Relaxed structures: LuF3

A uniaxial stress strained LuF3 along [0001]. Positive strain is tensile. The atoms and the rest of the lattice relaxed, so that the only stress is the imposed one.

LuF3 (P-3m1), -1.2% uniaxial strain along [0001], relaxed in PBE (VASP) (doubtful):
{"group": "P-3m1", "cell": {"a": 3.877, "c": 4.201}, "sites": [["F", "1a", 0, 0, 0], ["F", "2d", "1/3", "2/3", 0.6072], ["Lu", "1b", 0, 0, 0.5]]}

LuF3 (P-3m1), -2.4% uniaxial strain along [0001], relaxed in PBE (VASP) (doubtful):
{"group": "P-3m1", "cell": {"a": 3.882, "c": 4.15}, "sites": [["F", "1a", 0, 0, 0], ["F", "2d", "1/3", "2/3", 0.6078], ["Lu", "1b", 0, 0, 0.5]]}

LuF3 (P-3m1), -3.6% uniaxial strain along [0001], relaxed in PBE (VASP) (doubtful):
{"group": "P-3m1", "cell": {"a": 3.887, "c": 4.099}, "sites": [["F", "1a", 0, 0, 0], ["F", "2d", "1/3", "2/3", 0.6084], ["Lu", "1b", 0, 0, 0.5]]}

LuF3 (P-3m1), -3.6% uniaxial strain along [0001], other dimensions held, relaxed in PBE (VASP) (doubtful):
{"group": "P-3m1", "cell": {"a": 3.873, "c": 4.099}, "sites": [["F", "1a", 0, 0, 0], ["F", "2d", "1/3", "2/3", 0.6109], ["Lu", "1b", 0, 0, 0.5]]}
